Relaxed structures: Rb3HCl2

Films of Rb3HCl2 were cut with (10-10) or (11-20) faces. Each has the bulk's composition, and bare surfaces. Indices refer to the conventional cell of the ordered crystal (P-3m1). On the cubic axes of the simpler crystal in which H and Cl aren't told apart, (10-10) is of the type {211} and (11-20) is of the type {110}. The in-plane lattice was held at the bulk's, and all atoms relaxed.

Rb3HCl2 (P-3m1), relaxed in HSE06 (VASP):
{"group": "P-3m1", "cell": {"a": 4.579, "c": 11.227}, "sites": [["Cl", "2d", "1/3", "2/3", 0.8243], ["H", "1b", 0, 0, 0.5], ["Rb", "1a", 0, 0, 0], ["Rb", "2d", "1/3", "2/3", 0.3512]]}

Rb3HCl2 (P-3m1), relaxed in PBEsol (VASP):
{"group": "P-3m1", "cell": {"a": 4.497, "c": 11.069}, "sites": [["Cl", "2d", "1/3", "2/3", 0.824], ["H", "1b", 0, 0, 0.5], ["Rb", "1a", 0, 0, 0], ["Rb", "2d", "1/3", "2/3", 0.3517]]}

The (10-10) surface of Rb3HCl2 (P-3m1), 11.7 Å film, relaxed in HSE06 (VASP):
18
Lattice="4.5791 0 0 0 11.2273 0 0 0 23.3845" pbc="T T F"
Rb 0 5.731 6.264
Cl 0 8.839 6.494
Rb 2.29 10.82 7.599
H 2.29 5.598 7.852
Cl 0 1.732 8.76
Rb 0 7.333 9.437
Rb 2.29 3.735 10.05
Cl 2.29 9.273 10.535
Rb 0 0 11.692
H 0 5.614 11.692
Cl 2.29 1.955 12.849
Rb 2.29 7.492 13.335
Rb 0 3.895 13.948
Cl 0 9.495 14.624
H 2.29 5.629 15.533
Rb 2.29 0.408 15.785
Cl 0 2.388 16.891
Rb 0 5.497 17.12

The (10-10) surface of Rb3HCl2 (P-3m1), 11.7 Å film, relaxed in PBEsol (VASP):
18
Lattice="4.4967 0 0 0 11.0689 0 0 0 23.3845" pbc="T T F"
Rb 0 5.642 6.339
Cl 0 8.707 6.572
Rb 2.248 10.673 7.669
H 2.248 5.54 7.927
Cl 0 1.716 8.818
Rb 0 7.224 9.454
Rb 2.248 3.692 10.1
Cl 2.248 9.144 10.544
Rb 0 0 11.692
H 0 5.534 11.692
Cl 2.248 1.925 12.841
Rb 2.248 7.376 13.285
Rb 0 3.845 13.931
Cl 0 9.353 14.567
H 2.248 5.529 15.458
Rb 2.248 0.396 15.715
Cl 0 2.362 16.813
Rb 0 5.427 17.045

The (10-10) surface of Rb3HCl2 (P-3m1), 11.7 Å film, relaxed in r2SCAN (VASP):
18
Lattice="4.5462 0 0 0 11.1867 0 0 0 23.3845" pbc="T T F"
Rb 0 5.697 6.279
Cl 0 8.81 6.5
Rb 2.273 10.802 7.618
H 2.273 5.598 7.892
Cl 0 1.744 8.792
Rb 0 7.297 9.407
Rb 2.273 3.74 10.107
Cl 2.273 9.245 10.515
Rb 0 0 11.692
H 0 5.593 11.692
Cl 2.273 1.942 12.869
Rb 2.273 7.447 13.278
Rb 0 3.89 13.977
Cl 0 9.443 14.593
H 2.273 5.588 15.492
Rb 2.273 0.385 15.766
Cl 0 2.377 16.885
Rb 0 5.49 17.106

The (11-20) surface of Rb3HCl2 (P-3m1), 9.0 Å film, relaxed in HSE06 (VASP):
24
Lattice="11.2273 0 0 0 7.9312 0 0 0 19.745" pbc="T T F"
Cl 2.03 1.278 6.369
Rb 0 3.966 6.408
Cl 9.197 6.653 6.369
Rb 7.221 1.455 6.631
Rb 4.007 6.476 6.631
H 5.614 3.966 6.996
H 5.614 0 8.523
Rb 0 0 8.553
Rb 3.856 2.553 8.696
Cl 9.344 2.707 8.659
Cl 1.883 5.224 8.659
Rb 7.372 5.378 8.696
Rb 7.372 1.413 11.049
Rb 3.856 6.519 11.049
Cl 1.883 1.259 11.086
Cl 9.344 6.673 11.086
Rb 0 3.966 11.192
H 5.614 3.966 11.222
H 5.614 0 12.749
Rb 4.007 2.511 13.114
Rb 7.221 5.42 13.114
Rb 0 0 13.337
Cl 9.197 2.687 13.376
Cl 2.03 5.244 13.376

The (11-20) surface of Rb3HCl2 (P-3m1), 9.0 Å film, relaxed in PBEsol (VASP):
24
Lattice="11.0689 0 0 0 7.7885 0 0 0 19.745" pbc="T T F"
Cl 2.011 1.257 6.441
Cl 9.058 6.531 6.441
Rb 0 3.894 6.457
Rb 7.119 1.424 6.684
Rb 3.95 6.365 6.684
H 5.534 3.894 7.045
Rb 0 0 8.586
H 5.534 0 8.574
Rb 3.806 2.51 8.741
Cl 9.215 2.663 8.68
Cl 1.854 5.125 8.68
Rb 7.263 5.278 8.741
Rb 7.263 1.384 11.004
Rb 3.806 6.405 11.004
Cl 1.854 1.231 11.065
Cl 9.215 6.558 11.065
Rb 0 3.894 11.159
H 5.534 3.894 11.171
H 5.534 0 12.7
Rb 3.95 2.47 13.061
Rb 7.119 5.318 13.061
Rb 0 0 13.288
Cl 9.058 2.637 13.304
Cl 2.011 5.151 13.304

The (11-20) surface of Rb3HCl2 (P-3m1), 9.0 Å film, relaxed in r2SCAN (VASP):
24
Lattice="11.1867 0 0 0 7.8743 0 0 0 19.745" pbc="T T F"
Cl 2.035 1.266 6.403
Rb 0 3.937 6.402
Cl 9.152 6.609 6.403
Rb 7.191 1.44 6.636
Rb 3.996 6.435 6.636
H 5.593 3.937 6.992
Rb 0 0 8.584
H 5.593 0 8.58
Rb 3.85 2.541 8.74
Cl 9.315 2.694 8.666
Cl 1.872 5.18 8.666
Rb 7.336 5.334 8.74
Rb 7.336 1.397 11.005
Rb 3.85 6.478 11.005
Cl 1.872 1.243 11.079
Cl 9.315 6.631 11.079
Rb 0 3.937 11.161
H 5.593 3.937 11.164
H 5.593 0 12.753
Rb 3.996 2.497 13.109
Rb 7.191 5.377 13.109
Rb 0 0 13.343
Cl 9.152 2.672 13.342
Cl 2.035 5.203 13.342
